Crystal record: MnHg3Se4 (P-43m)

The starting structure is a calculated one, made by putting other elements into a structure from the Materials Project or the Crystallography Open Database and relaxing it with the learned potential PET-OMat.

Method
We optimised the atoms and lattice with plane-wave PBEsol in VASP, keeping the symmetry. For comparison we relaxed it with the machine-learned potential MACE-MPA-0.

Computing times, on virtual CPUs of a shared Intel Xeon server
Method | k-points | One run
PBEsol (VASP) | 6×6×6 | not given
r2SCAN+rVV10 (VASP) | 6×6×6 | not given
HSE06 (VASP) | 6×6×6 | not given
HSEsol (VASP) | 3×3×3 | not given
MACE-MPA-0 | n/a | under 1 s on 1 CPU
PBEsol+DMFT (w2dynamics) | 6×6×6 | 8.9 min on 8 CPUs
One run is the wall time to compute the 8-atom cell from scratch, at fixed geometry with those k-points, plus any analysis of its bands, orbitals and charges, which differs between methods. HSE06 (VASP) takes its exact exchange from every second k-point along each axis. DMFT's k-points and times are for primitive cells, which can have fewer atoms, and one run covers its bands and all the iterations of its loop.

The formation energy's elemental references include antiferromagnetic fcc Mn. The orbital moments come from the runs for the magnetic anisotropy, which add spin-orbit coupling to each method's collinear density on a finer k-mesh than the one listed (in the first method, 7×7×7), with the spins along a cube axis. The element is Mn. Such a moment is a mean over its atoms, is positive along an atom's spin, and counts only what lies near the atom, in a way that differs between programs. In tests, PBEsol's were about right for Ni, but 25 to 40% below the measured ones for Fe and Co. Bulk MnHg3Se4 was computed with parallel spins. At its relaxed geometry under PBEsol, one antiparallel start ends within 15 meV per magnetic atom, so the true order is left open. The k-mesh alone can make changes of about 3% in the density of states, so its trend here is hardly resolved.

Structure
{"space_group": "P-43m (No. 215)", "abc_angstrom": [6.043, 6.043, 6.043], "angles": [90, 90, 90], "sites": [["Mn", "1a", 0, 0, 0], ["Se", "4e", 0.2381, 0.2381, 0.2381], ["Hg", "3c", 0, 0.5, 0.5]]}

Stability
At 0 K, PBEsol finds no imaginary vibration at the zone centre.

Properties
Property | Method and value
Formation energy (eV/atom) | PBEsol gives −0.211, MACE-MPA-0 gives −0.282
Spin moment per atom (μB) | PBEsol gives 0.62
Volume per atom (Å³) | PBEsol gives 27.59, MACE-MPA-0 gives 29.65
Orbital moment of the most magnetic element (μB) | PBEsol gives 0.012

It has no band gap in PBEsol, and the states at the Fermi level are mainly Se p and Mn d. Dynamical mean-field theory (PBEsol+DMFT in w2dynamics; U = 6 eV and J = 0.76 eV on Mn d; a static U of 3 eV on Se p) describes the paramagnet at 600 K. Such results depend on U and J, and a gap is typically 0.6 eV off. The paramagnet is an insulator, whose gap is set by a wide band with few states. It has a gap of about 0.4 eV and unscreened d moments of up to 4.5 μB.